Relaxed structures: Hf5TaC2

The amount of N in Hf5TaC2 was varied, by putting it in place of one C atom (next to 3 Hf and 3 Ta) in cells of 72, 32 and 16 atoms. In each cell the atoms and the lattice relaxed.

Hf5TaC2 (P3m1), relaxed in rMS-RPBEl (VASP):
{"group": "P3m1", "cell": {"a": 3.194, "c": 15.577}, "sites": [["C", "1b", "1/3", "2/3", 0.0016], ["C", "1b", "1/3", "2/3", 0.4942], ["Hf", "1a", 0, 0, 0.0852], ["Hf", "1a", 0, 0, 0.7475], ["Hf", "1c", "2/3", "1/3", 0.2568], ["Hf", "1c", "2/3", "1/3", 0.5797], ["Hf", "1c", "2/3", "1/3", 0.9185], ["Ta", "1a", 0, 0, 0.4165]]}

Hf5TaC2 (P3m1), relaxed in r2SCAN+SOC (our DFT code):
{"group": "P3m1", "cell": {"a": 3.203, "c": 15.561}, "sites": [["C", "1b", "1/3", "2/3", 0.0015], ["C", "1b", "1/3", "2/3", 0.494], ["Hf", "1a", 0, 0, 0.0852], ["Hf", "1a", 0, 0, 0.7476], ["Hf", "1c", "2/3", "1/3", 0.2565], ["Hf", "1c", "2/3", "1/3", 0.5802], ["Hf", "1c", "2/3", "1/3", 0.9183], ["Ta", "1a", 0, 0, 0.4166]]}

Hf5TaC2 (P3m1), relaxed in HSE06 (our DFT code):
{"group": "P3m1", "cell": {"a": 3.21, "c": 15.621}, "sites": [["C", "1b", "1/3", "2/3", 0.0017], ["C", "1b", "1/3", "2/3", 0.4937], ["Hf", "1a", 0, 0, 0.0846], ["Hf", "1a", 0, 0, 0.7472], ["Hf", "1c", "2/3", "1/3", 0.2574], ["Hf", "1c", "2/3", "1/3", 0.5793], ["Hf", "1c", "2/3", "1/3", 0.9192], ["Ta", "1a", 0, 0, 0.4169]]}

N substituting for C (next to 3 Hf and 3 Ta) in Hf5TaC2 (P3m1), 5.56% N, relaxed in r2SCAN (our DFT code):
{"group": "R3m", "cell": {"a": 9.609, "c": 46.714}, "sites": [["C", "3a", 0, 0, 0.0536], ["C", "3a", 0, 0, 0.2227], ["C", "3a", 0, 0, 0.556], ["C", "3a", 0, 0, 0.7202], ["C", "3a", 0, 0, 0.8894], ["C", "18c", 0, 0.3334, 0.8894], ["C", "18c", 0.0006, 0.3337, 0.0535], ["Hf", "9b", 0.1106, 0.5553, 0.8046], ["Hf", "9b", 0.111, 0.2219, 0.4712], ["Hf", "9b", 0.1111, 0.2222, 0.8047], ["Hf", "9b", 0.1111, 0.5555, 0.584], ["Hf", "9b", 0.1111, 0.2222, 0.5839], ["Hf", "9b", 0.1111, 0.5555, 0.9173], ["Hf", "9b", 0.2214, 0.1107, 0.9744], ["Hf", "9b", 0.2217, 0.1108, 0.4155], ["Hf", "9b", 0.2219, 0.4437, 0.3079], ["Hf", "9b", 0.2222, 0.4443, 0.9746], ["Hf", "9b", 0.2222, 0.4444, 0.4156], ["Hf", "9b", 0.2222, 0.4444, 0.7489], ["Hf", "9b", 0.2222, 0.4444, 0.195], ["Hf", "9b", 0.2222, 0.4444, 0.8617], ["Hf", "9b", 0.2222, 0.4444, 0.5284], ["N", "3a", 0, 0, 0.3874], ["Ta", "9b", 0.1109, 0.5555, 0.0278], ["Ta", "9b", 0.111, 0.2221, 0.0278], ["Ta", "9b", 0.1111, 0.5555, 0.361]]}

N substituting for C (next to 3 Hf and 3 Ta) in Hf5TaC2 (P3m1), 5.56% N, relaxed in PBEsol (our DFT code):
{"group": "R3m", "cell": {"a": 9.518, "c": 46.431}, "sites": [["C", "3a", 0, 0, 0.0536], ["C", "3a", 0, 0, 0.2227], ["C", "3a", 0, 0, 0.556], ["C", "3a", 0, 0, 0.7203], ["C", "3a", 0, 0, 0.8894], ["C", "18c", 0, 0.3334, 0.8894], ["C", "18c", 0.0004, 0.3335, 0.0536], ["Hf", "9b", 0.1105, 0.5553, 0.8046], ["Hf", "9b", 0.1109, 0.2219, 0.4712], ["Hf", "9b", 0.1111, 0.5555, 0.584], ["Hf", "9b", 0.1111, 0.2222, 0.8048], ["Hf", "9b", 0.1111, 0.2222, 0.584], ["Hf", "9b", 0.1111, 0.5556, 0.9174], ["Hf", "9b", 0.2215, 0.1108, 0.9742], ["Hf", "9b", 0.2216, 0.1108, 0.4156], ["Hf", "9b", 0.2218, 0.4436, 0.3077], ["Hf", "9b", 0.2222, 0.4443, 0.4157], ["Hf", "9b", 0.2222, 0.4444, 0.1949], ["Hf", "9b", 0.2222, 0.1111, 0.3078], ["Hf", "9b", 0.2222, 0.4444, 0.5282], ["Hf", "9b", 0.2222, 0.4444, 0.8616], ["Hf", "9b", 0.2222, 0.1111, 0.0823], ["N", "3a", 0, 0, 0.3873], ["Ta", "9b", 0.111, 0.222, 0.3613], ["Ta", "9b", 0.1111, 0.2222, 0.0278], ["Ta", "9b", 0.1111, 0.5555, 0.3611]]}

N substituting for C (next to 3 Hf and 3 Ta) in Hf5TaC2 (P3m1), 12.5% N, relaxed in r2SCAN (our DFT code):
{"group": "P3m1", "cell": {"a": 6.403, "c": 15.567}, "sites": [["C", "1a", 0, 0, 0.0015], ["C", "3d", 0, 0.5, 0.0014], ["C", "3d", 0.0003, 0.5002, 0.4941], ["Hf", "1b", "1/3", "2/3", 0.0851], ["Hf", "1b", "1/3", "2/3", 0.7465], ["Hf", "1c", "2/3", "1/3", 0.2573], ["Hf", "1c", "2/3", "1/3", 0.5812], ["Hf", "1c", "2/3", "1/3", 0.9183], ["Hf", "3d", 0.1663, 0.3327, 0.2572], ["Hf", "3d", 0.1665, 0.3331, 0.5799], ["Hf", "3d", 0.1666, 0.3333, 0.9182], ["Hf", "3d", 0.3328, 0.1664, 0.7468], ["Hf", "3d", 0.3332, 0.1666, 0.085], ["N", "1a", 0, 0, 0.4953], ["Ta", "1b", "1/3", "2/3", 0.4168], ["Ta", "3d", 0.3352, 0.1676, 0.4168]]}

N substituting for C (next to 3 Hf and 3 Ta) in Hf5TaC2 (P3m1), 12.5% N, relaxed in PBEsol (our DFT code):
{"group": "P3m1", "cell": {"a": 6.342, "c": 15.472}, "sites": [["C", "1a", 0, 0, 0.0014], ["C", "3d", 0, 0.5, 0.0013], ["C", "3d", 0.0002, 0.5001, 0.4944], ["Hf", "1b", "1/3", "2/3", 0.0853], ["Hf", "1b", "1/3", "2/3", 0.7466], ["Hf", "1c", "2/3", "1/3", 0.2568], ["Hf", "1c", "2/3", "1/3", 0.5812], ["Hf", "1c", "2/3", "1/3", 0.918], ["Hf", "3d", 0.1662, 0.3325, 0.2567], ["Hf", "3d", 0.1665, 0.3331, 0.5799], ["Hf", "3d", 0.1666, 0.3333, 0.9179], ["Hf", "3d", 0.3325, 0.1662, 0.7469], ["Hf", "3d", 0.3332, 0.1666, 0.0853], ["N", "1a", 0, 0, 0.4953], ["Ta", "1b", "1/3", "2/3", 0.4166], ["Ta", "3d", 0.3344, 0.1672, 0.4171]]}

N substituting for C (next to 3 Hf and 3 Ta) in Hf5TaC2 (P3m1), 25% N, relaxed in r2SCAN (our DFT code):
16
Lattice="3.2007 0 0 -1.6004 2.7719 0 0 0 31.0772" pbc="T T T"
C 0 1.848 0.043
Hf 0 0 1.339
Hf 1.6 0.924 4.04
Ta 0 0 6.501
N 0 1.848 7.699
Hf 1.6 0.924 9.012
Hf 0 0 11.558
Hf 1.6 0.924 14.25
C 0 1.848 15.538
Hf 0 0 16.846
Hf 1.6 0.924 19.511
Ta 0 0 22.002
C 0 1.848 23.208
Hf 1.6 0.924 24.551
Hf 0 0 27.16
Hf 1.6 0.924 29.82

N substituting for C (next to 3 Hf and 3 Ta) in Hf5TaC2 (P3m1), 25% N, relaxed in PBEsol (our DFT code):
16
Lattice="3.1713 0 0 -1.5856 2.7464 0 0 0 30.8855" pbc="T T T"
C 0 1.831 0.04
Hf 0 0 1.335
Hf 1.586 0.915 4.008
Ta 0 0 6.47
N 0 1.831 7.655
Hf 1.586 0.915 8.945
Hf 0 0 11.491
Hf 1.586 0.915 14.157
C 0 1.831 15.443
Hf 0 0 16.746
Hf 1.586 0.915 19.386
Ta 0 0 21.868
C 0 1.831 23.07
Hf 1.586 0.915 24.401
Hf 0 0 26.995
Hf 1.586 0.915 29.631

N substituting for C (next to 3 Hf and 3 Ta) in Hf5TaC2 (P3m1), 25% N, relaxed in rMS-RPBEl (VASP):
16
Lattice="3.1913 0 0 -1.5956 2.7637 0 0 0 31.0795" pbc="T T T"
C 0 1.842 0.044
Hf 0 0 1.339
Hf 1.596 0.921 4.046
Ta 0 0 6.508
N 0 1.842 7.708
Hf 1.596 0.921 8.999
Hf 0 0 11.555
Hf 1.596 0.921 14.253
C 0 1.842 15.54
Hf 0 0 16.846
Hf 1.596 0.921 19.515
Ta 0 0 22.003
C 0 1.842 23.214
Hf 1.596 0.921 24.544
Hf 0 0 27.162
Hf 1.596 0.921 29.824

N substituting for C (next to 3 Hf and 3 Ta) in Hf5TaC2 (P3m1), 25% N, relaxed in r2SCAN+SOC (our DFT code):
16
Lattice="3.1984 0 0 -1.5992 2.7699 0 0 0 31.0487" pbc="T T T"
C 0 1.847 0.043
Hf 0 0 1.339
Hf 1.599 0.923 4.034
Ta 0 0 6.493
N 0 1.847 7.693
Hf 1.599 0.923 9.003
Hf 0 0 11.549
Hf 1.599 0.923 14.235
C 0 1.847 15.523
Hf 0 0 16.829
Hf 1.599 0.923 19.492
Ta 0 0 21.983
C 0 1.847 23.19
Hf 1.599 0.923 24.53
Hf 0 0 27.138
Hf 1.599 0.923 29.792

N substituting for C (next to 3 Hf and 3 Ta) in Hf5TaC2 (P3m1), 25% N, relaxed in HSE06 (our DFT code):
16
Lattice="3.2066 0 0 -1.6033 2.777 0 0 0 31.1689" pbc="T T T"
C 0 1.851 0.048
Hf 0 0 1.333
Hf 1.603 0.926 4.067
Ta 0 0 6.526
N 0 1.851 7.716
Hf 1.603 0.926 9.025
Hf 0 0 11.581
Hf 1.603 0.926 14.303
C 0 1.851 15.585
Hf 0 0 16.883
Hf 1.603 0.926 19.584
Ta 0 0 22.074
C 0 1.851 23.277
Hf 1.603 0.926 24.609
Hf 0 0 27.239
Hf 1.603 0.926 29.918
